Relaxed structures: CrPt4Ni3

A uniaxial stress strained CrPt4Ni3 along [001]. Positive strain is tensile. The atoms and the rest of the lattice relaxed, so that the only stress is the imposed one.

CrPt4Ni3 (I4/mmm), spin-polarized, relaxed in LDA (our DFT code):
{"group": "I4/mmm", "cell": {"a": 3.759, "c": 14.302}, "sites": [["Cr", "2a", 0, 0, 0], ["Ni", "2b", 0, 0, 0.5], ["Ni", "4e", 0, 0, 0.2514], ["Pt", "8g", 0, 0.5, 0.1245]]}

CrPt4Ni3 (I4/mmm), spin-polarized, relaxed in r2SCAN (our DFT code) (doubtful):
{"group": "I4/mmm", "cell": {"a": 3.825, "c": 14.652}, "sites": [["Cr", "2a", 0, 0, 0], ["Ni", "2b", 0, 0, 0.5], ["Ni", "4e", 0, 0, 0.2517], ["Pt", "8g", 0, 0.5, 0.1259]]}

CrPt4Ni3 (I4/mmm), -1.2% uniaxial strain along [001], spin-polarized, relaxed in PBEsol (VASP):
{"group": "I4/mmm", "cell": {"a": 3.802, "c": 14.295}, "sites": [["Cr", "2a", 0, 0, 0], ["Ni", "2b", 0, 0, 0.5], ["Ni", "4e", 0, 0, 0.2516], ["Pt", "8g", 0, 0.5, 0.1247]]}

CrPt4Ni3 (I4/mmm), -1.2% uniaxial strain along [001], spin-polarized, relaxed in LDA (our DFT code):
{"group": "I4/mmm", "cell": {"a": 3.775, "c": 14.13}, "sites": [["Cr", "2a", 0, 0, 0], ["Ni", "2b", 0, 0, 0.5], ["Ni", "4e", 0, 0, 0.2513], ["Pt", "8g", 0, 0.5, 0.1247]]}

CrPt4Ni3 (I4/mmm), -1.2% uniaxial strain along [001], spin-polarized, relaxed in r2SCAN (our DFT code) (doubtful):
{"group": "I4/mmm", "cell": {"a": 3.84, "c": 14.477}, "sites": [["Cr", "2a", 0, 0, 0], ["Ni", "2b", 0, 0, 0.5], ["Ni", "4e", 0, 0, 0.2516], ["Pt", "8g", 0, 0.5, 0.126]]}

CrPt4Ni3 (I4/mmm), -2.4% uniaxial strain along [001], spin-polarized, relaxed in PBEsol (VASP):
{"group": "I4/mmm", "cell": {"a": 3.819, "c": 14.121}, "sites": [["Cr", "2a", 0, 0, 0], ["Ni", "2b", 0, 0, 0.5], ["Ni", "4e", 0, 0, 0.2515], ["Pt", "8g", 0, 0.5, 0.1248]]}

CrPt4Ni3 (I4/mmm), -2.4% uniaxial strain along [001], spin-polarized, relaxed in LDA (our DFT code) (doubtful):
{"group": "I4/mmm", "cell": {"a": 3.792, "c": 13.959}, "sites": [["Cr", "2a", 0, 0, 0], ["Ni", "2b", 0, 0, 0.5], ["Ni", "4e", 0, 0, 0.2512], ["Pt", "8g", 0, 0.5, 0.1249]]}

CrPt4Ni3 (I4/mmm), -2.4% uniaxial strain along [001], spin-polarized, relaxed in r2SCAN (our DFT code) (doubtful):
{"group": "I4/mmm", "cell": {"a": 3.857, "c": 14.301}, "sites": [["Cr", "2a", 0, 0, 0], ["Ni", "2b", 0, 0, 0.5], ["Ni", "4e", 0, 0, 0.2515], ["Pt", "8g", 0, 0.5, 0.1262]]}

CrPt4Ni3 (I4/mmm), -3.6% uniaxial strain along [001], spin-polarized, relaxed in PBEsol (VASP):
{"group": "I4/mmm", "cell": {"a": 3.837, "c": 13.947}, "sites": [["Cr", "2a", 0, 0, 0], ["Ni", "2b", 0, 0, 0.5], ["Ni", "4e", 0, 0, 0.2514], ["Pt", "8g", 0, 0.5, 0.125]]}

CrPt4Ni3 (I4/mmm), -3.6% uniaxial strain along [001], spin-polarized, relaxed in LDA (our DFT code) (doubtful):
{"group": "I4/mmm", "cell": {"a": 3.812, "c": 13.787}, "sites": [["Cr", "2a", 0, 0, 0], ["Ni", "2b", 0, 0, 0.5], ["Ni", "4e", 0, 0, 0.2511], ["Pt", "8g", 0, 0.5, 0.1252]]}

CrPt4Ni3 (I4/mmm), -3.6% uniaxial strain along [001], spin-polarized, relaxed in r2SCAN (our DFT code) (doubtful):
{"group": "I4/mmm", "cell": {"a": 3.875, "c": 14.126}, "sites": [["Cr", "2a", 0, 0, 0], ["Ni", "2b", 0, 0, 0.5], ["Ni", "4e", 0, 0, 0.2514], ["Pt", "8g", 0, 0.5, 0.1264]]}

CrPt4Ni3 (I4/mmm), -3.6% uniaxial strain along [001], other dimensions held, spin-polarized, relaxed in PBEsol (VASP):
{"group": "I4/mmm", "cell": {"a": 3.787, "c": 13.947}, "sites": [["Cr", "2a", 0, 0, 0], ["Ni", "2b", 0, 0, 0.5], ["Ni", "4e", 0, 0, 0.2513], ["Pt", "8g", 0, 0.5, 0.125]]}

CrPt4Ni3 (I4/mmm), -3.6% uniaxial strain along [001], other dimensions held, spin-polarized, relaxed in LDA (our DFT code) (doubtful):
{"group": "I4/mmm", "cell": {"a": 3.759, "c": 13.787}, "sites": [["Cr", "2a", 0, 0, 0], ["Ni", "2b", 0, 0, 0.5], ["Ni", "4e", 0, 0, 0.251], ["Pt", "8g", 0, 0.5, 0.1251]]}

CrPt4Ni3 (I4/mmm), -3.6% uniaxial strain along [001], other dimensions held, spin-polarized, relaxed in r2SCAN (our DFT code) (doubtful):
{"group": "I4/mmm", "cell": {"a": 3.825, "c": 14.126}, "sites": [["Cr", "2a", 0, 0, 0], ["Ni", "2b", 0, 0, 0.5], ["Ni", "4e", 0, 0, 0.2513], ["Pt", "8g", 0, 0.5, 0.1261]]}
